Computed properties of NbGaP (P-62m)

This crystal was derived from TaGaP (P-62m; itself made from TiCrP by substitution) by replacing Ta by Nb.

PBEsol: plane-wave DFT (Quantum ESPRESSO), gave the structure
MACE-MPA-0: machine-learned potential, relaxed for itself

Computing times, on virtual CPUs of a shared server
Method | k-points | One run
PBEsol (Quantum ESPRESSO) | 6×6×10 | 2.2 min on 8 CPUs
SCAN (GPAW) | 6×6×10 | not given
MACE-MPA-0 | n/a | under 1 s on 1 CPU
One run is the wall time to compute the 9-atom cell from scratch, at fixed geometry with those k-points, plus any analysis of its bands, orbitals and charges, which differs between methods.

A machine-learned potential finds that this structure, once disturbed, distorts and gains at least 10 meV per atom. The density of states is a broadened average over interpolated bands, and can be 20% or more from the value at the Fermi level itself. The formation energy's elemental references include orthorhombic P.

The crystal is hexagonal (P-62m). Its primitive cell in extended XYZ format, in Å:
9
Lattice="0 5.9687 3.446 0 -5.9687 3.446 3.3653 0 0" pbc="T T T"
P 0 1.99 3.446
P 0 -1.99 3.446
P 1.683 0 0
Ga 1.683 0 2.692
Ga 1.683 3.637 2.1
Ga 1.683 -3.637 2.1
Nb 0 -1.653 0.954
Nb 0 1.653 0.954
Nb 0 0 4.984

Property | Method and value
Formation energy (eV/atom) | PBEsol gives −0.371, MACE-MPA-0 gives −0.433
Volume per atom (Å³) | PBEsol gives 15.38, MACE-MPA-0 gives 15.66
Bulk modulus (GPa) | MACE-MPA-0 gives 153
Density of states at E_F (states/eV per atom) | PBEsol gives 0.50

It has no band gap in PBEsol, and the states at the Fermi level are mainly Nb d.

At 0 K, MACE-MPA-0 finds no imaginary vibration in a supercell of 18 atoms.